Orthorhombic Ba2FeNiO4 from first principles

This crystal was modelled from BaNiO2 (Cmcm) by making a 2 + 2 superlattice of Ni and Fe (001) planes.

Method
Our DFT code relaxed the cell in r2SCAN, with our DFT code's soft PAW datasets, plane waves to 500 eV, Gaussian smearing of 0.1 eV. A copy was also relaxed with PBEsol (our DFT code).

Computing times, on virtual CPUs of a shared AMD EPYC server
Method | k-points | One run
r2SCAN (our DFT code) | 5×5×3 | 4.2 min on 1 CPU
r2SCAN (VASP) | 5×5×3 | not given
PBEsol (our DFT code) | 5×5×3 | 3.3 min on 1 CPU
r2SCAN+rVV10 (our DFT code) | 5×5×3 | 73 s on 2 CPUs
One run is the wall time to compute the 16-atom cell from scratch, at fixed geometry with those k-points, plus any analysis of its bands, orbitals and charges, which differs between methods.

Bulk Ba2FeNiO4 (2 + 2 superlattice) was computed with parallel spins. At its relaxed geometry under PBEsol, one antiparallel start ends within 15 meV per magnetic atom, so the true order is left open. That test may not hold for r2SCAN, which finds much larger moments.

Structure
data_Ba2FeNiO4
_symmetry_space_group_name_H-M 'Amm2'
_symmetry_Int_Tables_number 38
_cell_length_a 9.432
_cell_length_b 5.787
_cell_length_c 9.317
_cell_angle_alpha 90
_cell_angle_beta 90
_cell_angle_gamma 90
loop_
_atom_site_label
_atom_site_fract_x
_atom_site_fract_y
_atom_site_fract_z
O1 0.5 0.2217 0.0744
O2 0 0.2262 0.0906
O3 0.2561 0.2802 0.4178
Fe1 0.3778 0 0.9925
Ni1 0.1242 0 0.0076
Ba1 0.5 0 0.3405
Ba2 0 0 0.3474
Ba3 0.2392 0 0.6554

Stability
At 0 K, the machine-learned potential PET-OMat-S finds it unstable, with imaginary vibration at the zone centre (down to 31i cm⁻¹).

Properties
Band gap (eV): r2SCAN gives 0.11, PBEsol gives 0.00
Formation energy (eV/atom): r2SCAN gives −2.087, PBEsol gives −1.935
Spin moment per atom (μB): r2SCAN gives 0.25, PBEsol gives 0.21
Volume per atom (Å³): r2SCAN gives 15.89, PBEsol gives 15.18

The r2SCAN gap is so narrow that the bands may be crossed or inverted. In VASP, r2SCAN converged to another spin state. AM05+U in the program VASP disagrees on the spin moment per atom, giving 0.63 μB. The hybrid HSE06 in our DFT code has no result, as its electronic state failed the program's own checks. The hybrid HSE06 in the program VASP has no result, as it failed a test of convergence.